Relaxed structures: KHF2

In KHF2, every K atom was replaced by Li, Na or Cs. Each began in the structure of KHF2, and the atoms and the lattice relaxed within its symmetry.

KHF2 (I4/mcm), relaxed in revPBE (SIESTA):
{"group": "I4/mcm", "cell": {"a": 5.858, "c": 7.116}, "sites": [["F", "8h", 0.1401, 0.3599, 0.5], ["H", "4d", 0, 0.5, 0], ["K", "4a", 0, 0, 0.25]]}

LiHF2 (I4/mcm), unstable to distortion according to a learned potential, relaxed in PBEsol (Quantum ESPRESSO):
{"group": "I4/mcm", "cell": {"a": 4.87, "c": 5.194}, "sites": [["F", "8h", 0.1661, 0.3339, 0.5], ["H", "4d", 0, 0.5, 0], ["Li", "4a", 0, 0, 0.25]]}

LiHF2 (I4/mcm), unstable to distortion according to a learned potential, relaxed in PBE (GPAW):
{"group": "I4/mcm", "cell": {"a": 4.944, "c": 5.307}, "sites": [["F", "8h", 0.1642, 0.3358, 0.5], ["H", "4d", 0, 0.5, 0], ["Li", "4a", 0, 0, 0.25]]}

LiHF2 (I4/mcm), unstable to distortion according to a learned potential, relaxed in revPBE (SIESTA):
{"group": "I4/mcm", "cell": {"a": 5.021, "c": 5.459}, "sites": [["F", "8h", 0.1627, 0.3373, 0.5], ["H", "4d", 0, 0.5, 0], ["Li", "4a", 0, 0, 0.25]]}

NaHF2 (I4/mcm), relaxed in PBEsol (Quantum ESPRESSO):
{"group": "I4/mcm", "cell": {"a": 5.193, "c": 5.873}, "sites": [["F", "8h", 0.1561, 0.3439, 0.5], ["H", "4d", 0, 0.5, 0], ["Na", "4a", 0, 0, 0.25]]}

NaHF2 (I4/mcm), relaxed in PBE (GPAW):
{"group": "I4/mcm", "cell": {"a": 5.266, "c": 5.972}, "sites": [["F", "8h", 0.1545, 0.3455, 0.5], ["H", "4d", 0, 0.5, 0], ["Na", "4a", 0, 0, 0.25]]}

NaHF2 (I4/mcm), relaxed in revPBE (SIESTA):
{"group": "I4/mcm", "cell": {"a": 5.365, "c": 6.172}, "sites": [["F", "8h", 0.1525, 0.3475, 0.5], ["H", "4d", 0, 0.5, 0], ["Na", "4a", 0, 0, 0.25]]}

CsHF2 (I4/mcm), relaxed in PBEsol (Quantum ESPRESSO):
{"group": "I4/mcm", "cell": {"a": 6.111, "c": 7.692}, "sites": [["Cs", "4a", 0, 0, 0.25], ["F", "8h", 0.1328, 0.3672, 0.5], ["H", "4d", 0, 0.5, 0]]}

CsHF2 (I4/mcm), relaxed in revPBE (SIESTA):
{"group": "I4/mcm", "cell": {"a": 6.356, "c": 8.079}, "sites": [["Cs", "4a", 0, 0, 0.25], ["F", "8h", 0.1294, 0.3706, 0.5], ["H", "4d", 0, 0.5, 0]]}
